ZrScCo4Si4 (Cmmm)

This crystal was built from ScCo2Si2 (I4/mmm) by replacing 50% of the Sc by Zr in an ordered pattern.

Structure relaxed by PBEsol in the program VASP. Relaxed separately: the machine-learned potential PET-OMAD-S.

Computing times, on virtual CPUs of a shared Intel Xeon server
Method | k-points | One run
PBEsol (VASP) | 6×6×6 | 2.4 min on 1 CPU
r2SCAN (VASP) | 6×6×6 | 6.7 min on 2 CPUs
PET-OMAD-S | n/a | under 1 s on 1 CPU
One run is the wall time to compute the 10-atom cell from scratch, at fixed geometry with those k-points, plus any analysis of its bands, orbitals and charges, which differs between methods.

The properties listed below are for a state with no moment on Co. The thermal expansion is from quasi-harmonic theory to first order, for the perfect crystal. Against 85 measured crystals, PBEsol's mean coefficient was typically 8% off in insulators and 12% in metals, mostly too low, and one time in ten a quarter off or more. The phonons were computed in supercells, with k-meshes of their own and a smearing of 0.3 eV. The learned potential's expansion is only a rough guide: typically 10% off PBEsol's, and at times a third or more. A metal's electrons add a small part, which the learned potential leaves out. The heat capacity is that of harmonic phonons and any free electrons at the static lattice, with the work of expansion. Against 97 measured crystals, PBEsol's heat capacity was typically 1.5% off, and one time in ten 5% or more.

The crystal is orthorhombic (Cmmm). Its primitive cell in extended XYZ format, in Å:
10
Lattice="3.7201 3.7201 0 3.7177 -3.7177 0 -1.86 -1.86 -4.7715" pbc="T T T"
Si 3.719 0.001 -3.594
Si 0 0 -3.599
Si 1.86 1.86 -1.172
Si 1.859 -1.859 -1.177
Zr 0 0 0
Sc 3.719 0.001 0
Co -0.004 -1.856 -2.386
Co 3.722 -1.862 -2.386
Co 1.856 0.004 -2.386
Co 1.862 -3.722 -2.386

Method | Formation energy (eV/atom) | Volume per atom (Å³) | Mean linear thermal expansion coefficient at 300 K (10⁻⁶/K) | Heat capacity at constant pressure at 300 K (J/(K·mol of atoms))
PBEsol | −0.874 | 13.20 | 7.59 | 21.7
PET-OMAD-S | n/a | 13.18 | 8.06 | 21.4

It has no band gap in PBEsol. Local-orbital vdW-DF in the program SIESTA disagrees on the volume per atom, giving 14.19 Å³.

At 0 K, PBEsol finds no imaginary vibration at the zone centre.